Relaxed structures: NiAl7

In NiAl7, every Ni atom was replaced by Co, Cu or Ag. Each began in the structure of NiAl7, and the atoms and the lattice relaxed within its symmetry.

NiAl7 (P-6m2), relaxed in PBE (SIESTA):
{"group": "P-6m2", "cell": {"a": 2.838, "c": 17.78}, "sites": [["Al", "1b", 0, 0, 0.5], ["Al", "2g", 0, 0, 0.2351], ["Al", "2h", "1/3", "2/3", 0.1046], ["Al", "2h", "1/3", "2/3", 0.3677], ["Ni", "1a", 0, 0, 0]]}

CoAl7 (P-6m2), spin-polarized, relaxed in PBE (SIESTA):
{"group": "P-6m2", "cell": {"a": 2.833, "c": 17.761}, "sites": [["Al", "1b", 0, 0, 0.5], ["Al", "2g", 0, 0, 0.2339], ["Al", "2h", "1/3", "2/3", 0.1028], ["Al", "2h", "1/3", "2/3", 0.367], ["Co", "1a", 0, 0, 0]]}

CuAl7 (P-6m2), relaxed in PBEsol (VASP):
{"group": "P-6m2", "cell": {"a": 2.812, "c": 18.196}, "sites": [["Al", "1b", 0, 0, 0.5], ["Al", "2g", 0, 0, 0.24], ["Al", "2h", "1/3", "2/3", 0.1106], ["Al", "2h", "1/3", "2/3", 0.3703], ["Cu", "1a", 0, 0, 0]]}

CuAl7 (P-6m2), relaxed in PBE (SIESTA):
{"group": "P-6m2", "cell": {"a": 2.821, "c": 18.362}, "sites": [["Al", "1b", 0, 0, 0.5], ["Al", "2g", 0, 0, 0.241], ["Al", "2h", "1/3", "2/3", 0.1123], ["Al", "2h", "1/3", "2/3", 0.3708], ["Cu", "1a", 0, 0, 0]]}

AgAl7 (P-6m2), relaxed in PBE (SIESTA):
{"group": "P-6m2", "cell": {"a": 2.867, "c": 18.769}, "sites": [["Ag", "1a", 0, 0, 0], ["Al", "1b", 0, 0, 0.5], ["Al", "2g", 0, 0, 0.25], ["Al", "2h", "1/3", "2/3", 0.1254], ["Al", "2h", "1/3", "2/3", 0.3754]]}
